BaSrCo6O8 (Immm)

This crystal was built from BaCu3O4 (Cmmm) by replacing 50% of the Ba by Sr in an ordered pattern, then replacing Cu by Co.

We optimised the atoms and lattice with plane-wave r2SCAN, keeping the symmetry. For comparison we relaxed it with PBEsol and the machine-learned potential CHGNet 0.3.0.

Computing times, on virtual CPUs of a shared AMD EPYC server
Method | k-points | One run
r2SCAN | 7×7×7 | 3.5 min on 2 CPUs
PBEsol | 7×7×7 | 2 min on 2 CPUs
HSE06 | 7×7×7 | 2.9 min on 16 CPUs
HISS | 4×4×4 | 1.8 min on 6 CPUs
CHGNet 0.3.0 | n/a | under 1 s on 1 CPU
One run is the wall time to compute the 16-atom cell from scratch, at fixed geometry with those k-points, plus any analysis of its bands, orbitals and charges, which differs between methods.

r2SCAN tends to overstate a metal's moments. r2SCAN often misses the gap of magnetic compounds like this one. The density of states is a broadened average over interpolated bands, and can be 20% or more from the value at the Fermi level itself. Bulk BaSrCo6O8 was computed with parallel spins. At its relaxed geometry under PBEsol, the lower of two antiparallel starts ends about 55 meV per magnetic atom higher, and no other order was tried.

{"space_group": "Immm (No. 71)", "abc_angstrom": [5.444, 7.494, 10.813], "angles": [90, 90, 90], "sites": [["O", "16o", 0.2549, 0.2308, 0.1329], ["Co", "4h", 0.5, 0.2093, 0], ["Co", "8l", 0, 0.2434, 0.2488], ["Sr", "2a", 0, 0, 0], ["Ba", "2d", 0, 0.5, 0]]}

Formation energy (eV/atom): r2SCAN gives −1.431, PBEsol gives −1.222
Spin moment per atom (μB): r2SCAN gives 0.63, PBEsol gives 0.62
Volume per atom (Å³): r2SCAN gives 13.79, PBEsol gives 13.49, CHGNet 0.3.0 gives 14.98
Density of states within 0.4 eV of E_F (states/eV per atom): r2SCAN gives 0.45, PBEsol gives 0.86

It has no band gap in r2SCAN, and the states at the Fermi level are mainly Co d. PBEsol+DMFT in the program w2dynamics has no result, as its moments came out too far above those with which the cell was relaxed.

At 0 K, CHGNet 0.3.0 finds it unstable, with imaginary vibration at the zone centre (down to 139i cm⁻¹).